Relaxed structures: HfZrN

Films of HfZrN with (100) faces were cut to different thicknesses. Each has the bulk's composition, and bare surfaces. Indices refer to the conventional cell of the ordered crystal (Cmmm). On the tetragonal axes of the simpler crystal in which Zr and Hf aren't told apart, (100) is of the type {110}. The in-plane lattice was held at the bulk's, and all atoms relaxed.

HfZrN (Cmmm), relaxed in r2SCAN:
{"group": "Cmmm", "cell": {"a": 7.527, "b": 7.666, "c": 3.276}, "sites": [["Hf", "4g", 0.204, 0.5, 0], ["N", "2a", 0, 0, 0], ["N", "2c", 0, 0.5, 0.5], ["Zr", "4j", 0, 0.204, 0.5]]}

The (100) surface of HfZrN (Cmmm), 3.7 Å film, relaxed in r2SCAN:
6
Lattice="7.6664 0 0 0 3.2754 0 0 0 16.0551" pbc="T T F"
Hf 0 0 6.623
N 3.833 0 8.028
N 0 1.638 8.028
Zr 2.323 1.638 8.028
Zr 5.344 1.638 8.028
Hf 0 0 9.432

The (100) surface of HfZrN (Cmmm), 3.7 Å film, relaxed in PBEsol:
6
Lattice="7.6037 0 0 0 3.25 0 0 0 16.0551" pbc="T T F"
Hf 0 0 6.627
N 3.802 0 8.028
N 0 1.625 8.028
Zr 2.304 1.625 8.028
Zr 5.3 1.625 8.028
Hf 0 0 9.428

The (100) surface of HfZrN (Cmmm), 7.5 Å film, relaxed in r2SCAN:
12
Lattice="7.6664 0 0 0 3.2754 0 0 0 19.7967" pbc="T T F"
Hf 0 0 6.651
N 3.833 0 7.985
N 0 1.638 8.042
Zr 2.295 1.638 7.996
Zr 5.371 1.638 7.996
Hf 0 0 9.563
Hf 3.833 0 10.234
N 0 0 11.811
Zr 1.538 1.638 11.801
N 3.833 1.638 11.755
Zr 6.128 1.638 11.801
Hf 3.833 0 13.146

The (100) surface of HfZrN (Cmmm), 7.5 Å film, relaxed in PBEsol:
12
Lattice="7.6037 0 0 0 3.25 0 0 0 19.7967" pbc="T T F"
Hf 0 0 6.662
N 3.802 0 7.985
Zr 2.275 1.625 8.011
Zr 5.329 1.625 8.011
N 0 1.625 8.063
Hf 0 0 9.567
Hf 3.802 0 10.23
N 3.802 1.625 11.733
N 0 0 11.812
Zr 1.527 1.625 11.785
Zr 6.076 1.625 11.785
Hf 3.802 0 13.135

The (100) surface of HfZrN (Cmmm), 11.2 Å film, relaxed in r2SCAN:
18
Lattice="7.6664 0 0 0 3.2754 0 0 0 23.5383" pbc="T T F"
Hf 0 0 6.633
N 3.833 0 7.982
N 0 1.638 8.013
Zr 2.301 1.638 7.992
Zr 5.365 1.638 7.992
Hf 0 0 9.552
Hf 3.833 0 10.249
N 0 0 11.769
Zr 1.57 1.638 11.769
N 3.833 1.638 11.769
Zr 6.096 1.638 11.769
Hf 3.833 0 13.289
Hf 0 0 13.986
N 0 1.638 15.525
Zr 2.301 1.638 15.546
Zr 5.365 1.638 15.546
N 3.833 0 15.556
Hf 0 0 16.905

The (100) surface of HfZrN (Cmmm), 11.2 Å film, relaxed in PBEsol:
18
Lattice="7.6037 0 0 0 3.25 0 0 0 23.5383" pbc="T T F"
Hf 0 0 6.653
N 3.802 0 7.993
N 0 1.625 8.049
Zr 2.279 1.625 8.024
Zr 5.324 1.625 8.024
Hf 0 0 9.562
Hf 3.802 0 10.254
N 0 0 11.769
Zr 1.558 1.625 11.769
N 3.802 1.625 11.769
Zr 6.046 1.625 11.769
Hf 3.802 0 13.285
Hf 0 0 13.976
N 3.802 0 15.545
N 0 1.625 15.489
Zr 2.279 1.625 15.515
Zr 5.324 1.625 15.515
Hf 0 0 16.885

The (100) surface of HfZrN (Cmmm), 15.0 Å film, relaxed in r2SCAN:
24
Lattice="7.6664 0 0 0 3.2754 0 0 0 27.28" pbc="T T F"
Hf 0 0 6.622
N 3.833 0 7.97
N 0 1.638 8.001
Zr 2.302 1.638 7.981
Zr 5.364 1.638 7.981
Hf 0 0 9.545
Hf 3.833 0 10.235
N 0 0 11.759
Zr 1.564 1.638 11.761
N 3.833 1.638 11.756
Zr 6.102 1.638 11.761
Hf 3.833 0 13.285
Hf 0 0 13.995
N 3.833 0 15.521
N 0 1.638 15.524
Zr 2.269 1.638 15.519
Zr 5.397 1.638 15.519
Hf 0 0 17.045
Hf 3.833 0 17.735
N 0 0 19.31
Zr 1.531 1.638 19.299
N 3.833 1.638 19.279
Zr 6.135 1.638 19.299
Hf 3.833 0 20.658

The (100) surface of HfZrN (Cmmm), 15.0 Å film, relaxed in PBEsol:
24
Lattice="7.6037 0 0 0 3.25 0 0 0 27.28" pbc="T T F"
Hf 0 0 6.655
N 3.802 0 7.991
N 0 1.625 8.05
Zr 2.28 1.625 8.021
Zr 5.323 1.625 8.021
Hf 0 0 9.569
Hf 3.802 0 10.249
N 0 0 11.771
Zr 1.552 1.625 11.776
N 3.802 1.625 11.765
Zr 6.052 1.625 11.776
Hf 3.802 0 13.287
Hf 0 0 13.992
N 3.802 0 15.509
N 0 1.625 15.515
Zr 2.25 1.625 15.504
Zr 5.354 1.625 15.504
Hf 0 0 17.031
Hf 3.802 0 17.711
N 3.802 1.625 19.23
N 0 0 19.289
Zr 1.522 1.625 19.259
Zr 6.082 1.625 19.259
Hf 3.802 0 20.625
